Orthorhombic Ca2InGaPN from first principles

Ca2InGaPN was modelled from Ca2InGaN2 (P4mm) by replacing 50% of the N by P in an ordered pattern.

The geometry is from r2SCAN (VASP, 520 eV cutoff) under symmetry constraints. Values from PBEsol (VASP) and the machine-learned potential MACE-MPA-0 follow a separate relaxation.

Computing times, on virtual CPUs of a shared AMD EPYC server
Method | k-points | One run
r2SCAN (VASP) | 6×6×6 | 3.2 min on 12 CPUs
PBEsol (VASP) | 6×6×6 | 3.3 min on 4 CPUs
MGGAC (VASP) | 6×6×6 | 4 min on 8 CPUs
HSE06 (VASP) | 6×6×6 | 83 min on 16 CPUs
MACE-MPA-0 | n/a | under 1 s on 1 CPU
One run is the wall time to compute the 12-atom cell from scratch, at fixed geometry with those k-points, plus any analysis of its bands, orbitals and charges, which differs between methods. HSE06 (VASP) takes its exact exchange from every second k-point along each axis.

The formation energy's elemental references include orthorhombic P. The density of states is a broadened average over interpolated bands, and can be 20% or more from the value at the Fermi level itself.

The crystal is orthorhombic (Imm2). Its primitive cell in POSCAR format:
Ca2InGaPN
1.0
-3.9389 3.9389 0
-3.8936 -3.8936 0
3.9163 -0.0226 8.2726
N P Ca Ga In
2 2 4 2 2
Direct
0.1518 0.1518 0.3037
0.9866 0.4866 0.9733
0.6535 0.6535 0.307
0.4854 0.9854 0.9709
0.0084 0.0084 0.0168
0.4846 0.4846 0.9692
0.1344 0.6344 0.2689
0.655 0.155 0.31
0.3499 0.8499 0.6999
0.8759 0.3759 0.7519
0.277 0.277 0.554
0.8013 0.8013 0.6027

Property | Method and value
Formation energy (eV/atom) | r2SCAN gives −0.729, PBEsol gives −0.637, MACE-MPA-0 gives −0.605
Volume per atom (Å³) | r2SCAN gives 21.15, PBEsol gives 20.45, MACE-MPA-0 gives 21.05
Density of states within 0.4 eV of E_F (states/eV per atom) | r2SCAN gives 0.18, PBEsol gives 0.20

It has no band gap in r2SCAN. It has none in HSE06 either.

At 0 K, MACE-MPA-0 finds it unstable, with imaginary vibration at the zone centre (down to 131i cm⁻¹). Its r2SCAN energy of mixing from Ca2InGaN2 and Ca2InGaP2 in the P4mm structure is +94 meV/atom.